Relaxed structures: Au

The amount of Co in Au was varied, by putting it in place of one Au atom in cells of 27, 16 and 8 atoms. In each cell the atoms and the lattice relaxed.

Co substituting for Au in Au (Fm-3m), 3.7% Co, spin-polarized, relaxed in PBEsol (VASP):
{"group": "Fm-3m", "cell": {"a": 12.195}, "sites": [["Au", "24e", 0, 0, 0.3334], ["Au", "32f", 0.1668, 0.1668, 0.3332], ["Au", "48h", 0, 0.1641, 0.1641], ["Co", "4a", 0, 0, 0]]}

Co substituting for Au in Au (Fm-3m), 6.25% Co, spin-polarized, relaxed in PBEsol (VASP):
{"group": "Im-3m", "cell": {"a": 8.111}, "sites": [["Au", "6b", 0, 0, 0.5], ["Au", "24h", 0, 0.2464, 0.2464], ["Co", "2a", 0, 0, 0]]}

Co substituting for Au in Au (Fm-3m), 12.5% Co, spin-polarized, relaxed in PBEsol (VASP):
{"group": "Fm-3m", "cell": {"a": 8.062}, "sites": [["Au", "4b", 0, 0, 0.5], ["Au", "24d", 0, 0.25, 0.25], ["Co", "4a", 0, 0, 0]]}

Co substituting for Au in Au (Fm-3m), 12.5% Co, spin-polarized, relaxed in PBE (GPAW):
{"group": "Fm-3m", "cell": {"a": 8.248}, "sites": [["Au", "4b", 0, 0, 0.5], ["Au", "24d", 0, 0.25, 0.25], ["Co", "4a", 0, 0, 0]]}

Co substituting for Au in Au (Fm-3m), 12.5% Co, spin-polarized, relaxed in rSCAN (GPAW):
{"group": "Fm-3m", "cell": {"a": 8.195}, "sites": [["Au", "4b", 0, 0, 0.5], ["Au", "24d", 0, 0.25, 0.25], ["Co", "4a", 0, 0, 0]]}
